Crystal record: BeMg3Se2Te2 (Pmm2)

This crystal was derived from BeHg3Se2Te2 (Pmm2; itself made from HgTe by substitution) by replacing Hg by Zn, then replacing Zn by Mg.

Structure relaxed by PBEsol in the program VASP. Also run on that structure: the hybrid HSE06 (VASP) and TASK (VASP). Relaxed separately: the machine-learned potential SevenNet-l3i5.

Computing times, on virtual CPUs of a shared Intel Xeon server
Method | k-points | One run
PBEsol (VASP) | 7×7×2 | 94 s on 1 CPU
TASK (VASP) | 7×7×2 | 4.7 min on 1 CPU
r2SCAN (VASP) | 7×7×2 | 5.3 min on 1 CPU
r2SCAN0 (VASP) | 4×4×1 | 1.7 min on 2 CPUs
HSE06 (VASP) | 4×4×1 | 97 s on 2 CPUs
SevenNet-l3i5 | n/a | under 1 s on 1 CPU
One run is the wall time to compute the 8-atom cell from scratch, at fixed geometry with those k-points, plus any analysis of its bands, orbitals and charges, which differs between methods.

Spin-orbit coupling is left out of the properties listed below, though the crystal holds Te. TASK is a meta-GGA for band gaps, whose exchange depends strongly on the kinetic energy density, with LDA correlation.

data_BeMg3Se2Te2
_symmetry_space_group_name_H-M 'Pmm2'
_symmetry_Int_Tables_number 25
_cell_length_a 4.158
_cell_length_b 4.21
_cell_length_c 12.253
_cell_angle_alpha 90
_cell_angle_beta 90
_cell_angle_gamma 90
loop_
_atom_site_label
_atom_site_fract_x
_atom_site_fract_y
_atom_site_fract_z
Be1 0 0 0.48
Se1 0.5 0 0.3882
Se2 0 0.5 0.1436
Te1 0 0.5 0.5869
Te2 0.5 0 0.877
Mg1 0 0 0.0229
Mg2 0.5 0.5 0.267
Mg3 0.5 0.5 0.7344

Be has 2 Se at 2.36 and 2 Te at 2.48 Å.

Property | Method and value
Band gap (eV) | PBEsol gives 1.91, HSE06 gives 2.87, TASK gives 3.67
Formation energy (eV/atom) | PBEsol gives −0.839, SevenNet-l3i5 gives −0.892
Volume per atom (Å³) | PBEsol gives 26.82, SevenNet-l3i5 gives 27.78
Mean static permittivity | PBEsol gives 8.5
Bulk modulus (GPa) | PBEsol gives 47, SevenNet-l3i5 gives 40
Harmonic-mean electron mass (m_e) | PBEsol gives 0.201, TASK gives 0.509
Harmonic-mean hole mass (m_e) | TASK gives 0.76
Mean electronic permittivity | PBEsol gives 5.69

In PBEsol the gap is direct; the valence edge is mainly Te p; the conduction edge is mainly Se s, Te s and Mg s.

At 0 K, PBEsol finds no imaginary vibration at the zone centre.